Monoclinic Sc2Bi2As3I3 from first principles

The starting structure is that of Bi2Se3 (R-3m), with Se replaced by equal parts of As and I and half of the Bi replaced by Sc in one ordered arrangement.

Method
The geometry is from PBE+D3(BJ) (GPAW, 500 eV cutoff) under symmetry constraints.

Computing times, on virtual CPUs of a shared server
Method | k-points | One run
PBE+D3(BJ) (GPAW) | 8×5×8 | 5.3 min on 8 CPUs
One run is the wall time to compute the 10-atom cell from scratch, at fixed geometry with those k-points, plus any analysis of its bands, orbitals and charges, which differs between methods.

The density of states is a broadened average over interpolated bands, and can be 20% or more from the value at the Fermi level itself. The formation energy's elemental references include the I2 molecule.

Structure
{"space_group": "C2/m (No. 12)", "abc_angstrom": [19.328, 3.986, 7.563], "angles": [90, 95.27, 90], "sites": [["Sc", "4i", 0.0838, 0, 0.6637], ["As", "4i", 0.1887, 0, 0.4572], ["As", "2d", 0, 0.5, 0.5], ["I", "2a", 0, 0, 0], ["I", "4i", 0.3301, 0, 0.1347], ["Bi", "4i", 0.6149, 0, 0.2753]]}

Properties
Method | Formation energy (eV/atom) | Volume per atom (Å³) | Density of states at E_F (states/eV per atom)
PBE+D3(BJ) | −0.786 | 29.01 | 0.17

It has no band gap in PBE+D3(BJ), and the states at the Fermi level are mainly Sc d and Bi p.